Computed properties of Fe4Cu5 (I4/mmm)

This crystal was derived from Fe4Pd5 (I4/mmm) by replacing Pd by Cu.

The DFT code relaxed the cell in PBEsol, with the DFT code's soft PAW datasets, plane waves to 420 eV, Gaussian smearing of 0.1 eV. A copy was also relaxed with the hybrid HSE06, the machine-learned potential MACE-MPA-0 and r2SCAN.

Computing times, on virtual CPUs of a shared AMD EPYC server
Method | k-points | One run
PBEsol | 9×9×9 | 91 s on 1 CPU
r2SCAN | 9×9×9 | 1.7 min on 1 CPU
HSE06 | 9×9×9 | 76 s on 16 CPUs
HISS | 9×9×9 | 85 s on 16 CPUs
MACE-MPA-0 | n/a | under 1 s on 1 CPU
PBEsol+DMFT (w2dynamics) | 12×12×12 | not given
One run is the wall time to compute the 9-atom cell from scratch, at fixed geometry with those k-points, plus any analysis of its bands, orbitals and charges, which differs between methods. DMFT's k-points and times are for primitive cells, which can have fewer atoms, and one run covers its bands and all the iterations of its loop.

HSE06 tends to make a metal's bands too wide and its moments too large, so a GGA is often nearer to measurement. The density of states is a broadened average over interpolated bands, and can be 20% or more from the value at the Fermi level itself. Bulk Fe4Cu5 was computed with parallel spins. At its relaxed geometry under PBEsol, the lower of two antiparallel starts ends within 15 meV per magnetic atom, so the true order is left open.

Property | PBEsol | HSE06 | MACE-MPA-0 | r2SCAN
Formation energy (eV/atom) | 0.140 | 0.092 | 0.126 | 0.122
Spin moment per atom (μB) | 1.12 | 1.39 | n/a | 1.28
Volume per atom (Å³) | 11.34 | 12.54 | 12.06 | 11.78
Bulk modulus (GPa) | 175 | n/a | 139 | 155
Density of states at E_F (states/eV per atom) | 0.64 | 0.38 | n/a | 0.56
Shear modulus (GPa) | 48 | n/a | 44 | 47

It has no band gap in PBEsol, and the states at the Fermi level are mainly Fe d. It has none in HSE06 or HISS either. The force field EAM has no result, as it relaxes the crystal to another structure. Dynamical mean-field theory (PBEsol+DMFT in w2dynamics; U = 6.6 eV and J = 0.82 eV on Fe d) describes the paramagnet at 600 K. Such results depend on U and J. The paramagnet is a bad metal, in which d electrons of Fe scatter too strongly to form quasiparticles, so it has no mass enhancement. It has unscreened d moments of up to 2.0 μB.

At 0 K, PBEsol finds no imaginary vibration at the zone centre. In PBEsol it is unstable against its elements.

The crystal is tetragonal (I4/mmm). Its primitive cell in POSCAR format:
Fe4Cu5
1.0
-3.9914 3.9914 1.6011
3.9914 -3.9914 1.6011
3.9914 3.9914 -1.6011
Fe Cu
4 5
Direct
0 0.3397 0.3397
0 0.6603 0.6603
0.3397 0 0.3397
0.6603 0 0.6603
0 0 0
0.3331 0.3331 0.6661
0.6669 0.6669 0.3339
0.3331 0.6669 0
0.6669 0.3331 0